Relaxed structures: CuBi

In CuBi, every Cu atom was replaced by Zn, Pd, Ag or Au. Each began in the structure of CuBi, and the atoms and the lattice relaxed within its symmetry.

CuBi (Pmma), relaxed in rev-vdW-DF2 (Quantum ESPRESSO):
{"group": "Pmma", "cell": {"a": 5.165, "b": 4.211, "c": 7.945}, "sites": [["Bi", "2e", 0.25, 0, 0.6796], ["Bi", "2f", 0.25, 0.5, 0.2597], ["Cu", "2a", 0, 0, 0], ["Cu", "2f", 0.25, 0.5, 0.92]]}

CuBi (Pmma), relaxed in SCAN+rVV10 (VASP):
{"group": "Pmma", "cell": {"a": 5.063, "b": 4.21, "c": 7.928}, "sites": [["Bi", "2e", 0.25, 0, 0.6846], ["Bi", "2f", 0.25, 0.5, 0.2619], ["Cu", "2a", 0, 0, 0], ["Cu", "2f", 0.25, 0.5, 0.9253]]}

ZnBi (Pmma), unstable to distortion according to a learned potential, relaxed in rev-vdW-DF2 (Quantum ESPRESSO):
{"group": "Pmma", "cell": {"a": 5.268, "b": 4.222, "c": 8.436}, "sites": [["Bi", "2e", 0.25, 0, 0.6225], ["Bi", "2f", 0.25, 0.5, 0.2869], ["Zn", "2a", 0, 0, 0], ["Zn", "2f", 0.25, 0.5, 0.9052]]}

PdBi (Pmma), relaxed in rev-vdW-DF2 (Quantum ESPRESSO):
{"group": "Pmma", "cell": {"a": 5.768, "b": 4.181, "c": 7.558}, "sites": [["Bi", "2e", 0.25, 0, 0.6021], ["Bi", "2f", 0.25, 0.5, 0.2044], ["Pd", "2a", 0, 0, 0], ["Pd", "2f", 0.25, 0.5, 0.8312]]}

AgBi (Pmma), relaxed in rev-vdW-DF2 (Quantum ESPRESSO):
{"group": "Pmma", "cell": {"a": 5.716, "b": 4.525, "c": 7.639}, "sites": [["Ag", "2a", 0, 0, 0], ["Ag", "2f", 0.25, 0.5, 0.8677], ["Bi", "2e", 0.25, 0, 0.6149], ["Bi", "2f", 0.25, 0.5, 0.2601]]}

AuBi (Pmma), relaxed in rev-vdW-DF2 (Quantum ESPRESSO) (doubtful):
{"group": "Pmma", "cell": {"a": 5.962, "b": 4.248, "c": 7.864}, "sites": [["Au", "2a", 0, 0, 0], ["Au", "2f", 0.25, 0.5, 0.8379], ["Bi", "2e", 0.25, 0, 0.59], ["Bi", "2f", 0.25, 0.5, 0.2291]]}

AuBi (Pmma), relaxed in r2SCAN+D3(BJ) (VASP):
{"group": "Pmma", "cell": {"a": 5.966, "b": 4.152, "c": 7.888}, "sites": [["Au", "2a", 0, 0, 0], ["Au", "2f", 0.25, 0.5, 0.8257], ["Bi", "2e", 0.25, 0, 0.579], ["Bi", "2f", 0.25, 0.5, 0.2192]]}

AuBi (Pmma), relaxed in SCAN+rVV10 (VASP):
{"group": "Pmma", "cell": {"a": 5.948, "b": 4.068, "c": 7.962}, "sites": [["Au", "2a", 0, 0, 0], ["Au", "2f", 0.25, 0.5, 0.8196], ["Bi", "2e", 0.25, 0, 0.575], ["Bi", "2f", 0.25, 0.5, 0.2157]]}

AgBi (Pmma), held on the lattice of CuBi, relaxed in rev-vdW-DF2 (Quantum ESPRESSO):
{"group": "Pmma", "cell": {"a": 5.165, "b": 4.211, "c": 7.944}, "sites": [["Ag", "2a", 0, 0, 0], ["Ag", "2f", 0.25, 0.5, 0.8738], ["Bi", "2e", 0.25, 0, 0.6225], ["Bi", "2f", 0.25, 0.5, 0.2795]]}
